Crystal record: Hf2Zr3Ti3N8 (P2/m)

The starting structure is that of ZrN (Fm-3m), with 3/8 of the Zr replaced by Ti and 1/4 of the Zr replaced by Hf in one ordered arrangement.

How was it computed?
Structure relaxed by PBEsol in the program VASP. Relaxed separately: the machine-learned potential SevenNet-l3i5.

Computing times, on virtual CPUs of a shared server
Method | k-points | One run
PBEsol (VASP) | 5×10×4 | not given
r2SCAN (Quantum ESPRESSO) | 5×10×4 | 17 min on 16 CPUs
SevenNet-l3i5 | n/a | 1 s on 1 CPU
One run is the wall time to compute the 16-atom cell from scratch, at fixed geometry with those k-points, plus any analysis of its bands, orbitals and charges, which differs between methods.

The density of states is a broadened average over interpolated bands, and can be 20% or more from the value at the Fermi level itself.

Where are the atoms?
{"space_group": "P2/m (No. 10)", "abc_angstrom": [6.24, 3.129, 8.854], "angles": [90, 90.37, 90], "sites": [["N", "2m", 0.01, 0, 0.7465], ["N", "2n", 0.7445, 0.5, 0.0052], ["N", "2m", 0.5129, 0, 0.2534], ["N", "2n", 0.2548, 0.5, 0.5061], ["Ti", "1g", 0.5, 0, 0.5], ["Ti", "2n", 0.2528, 0.5, 0.7451], ["Zr", "1a", 0, 0, 0], ["Zr", "2n", 0.255, 0.5, 0.2547], ["Hf", "1c", 0, 0, 0.5], ["Hf", "1d", 0.5, 0, 0]]}

What does the calculation predict?
Method | Formation energy (eV/atom) | Volume per atom (Å³) | Bulk modulus (GPa) | Density of states within 0.4 eV of E_F (states/eV per atom)
PBEsol | −1.930 | 10.81 | n/a | 0.36
SevenNet-l3i5 | −1.721 | 11.20 | 251 | n/a

It has no band gap in PBEsol, and the states at the Fermi level are mainly Ti d and Zr d.

What is known of its stability?
At 0 K, SevenNet-l3i5 finds no imaginary vibration in a supercell of 32 atoms.